Relaxed structures: RuWO5

In RuWO5, every Ru atom was replaced by Mo, Sn or Ta. Each began in the structure of RuWO5, and the atoms and the lattice relaxed within its symmetry.

SnWO5 (Amm2), unstable to distortion according to a learned potential, relaxed in PBEsol (VASP):
{"group": "Amm2", "cell": {"a": 3.818, "b": 3.806, "c": 13.529}, "sites": [["O", "2a", 0, 0, 0.3326], ["O", "2a", 0, 0, 0.7034], ["O", "2a", 0, 0, 0.9876], ["O", "2b", 0.5, 0, 0.1268], ["O", "2b", 0.5, 0, 0.8499], ["Sn", "2a", 0, 0, 0.1441], ["W", "2a", 0, 0, 0.8557]]}

TaWO5 (Amm2), held on the lattice of RuWO5, relaxed in PBEsol (VASP):
{"group": "Amm2", "cell": {"a": 3.733, "b": 3.909, "c": 12.293}, "sites": [["O", "2a", 0, 0, 0.004], ["O", "2a", 0, 0, 0.329], ["O", "2a", 0, 0, 0.6663], ["O", "2b", 0.5, 0, 0.1606], ["O", "2b", 0.5, 0, 0.8304], ["Ta", "2a", 0, 0, 0.8525], ["W", "2a", 0, 0, 0.1573]]}
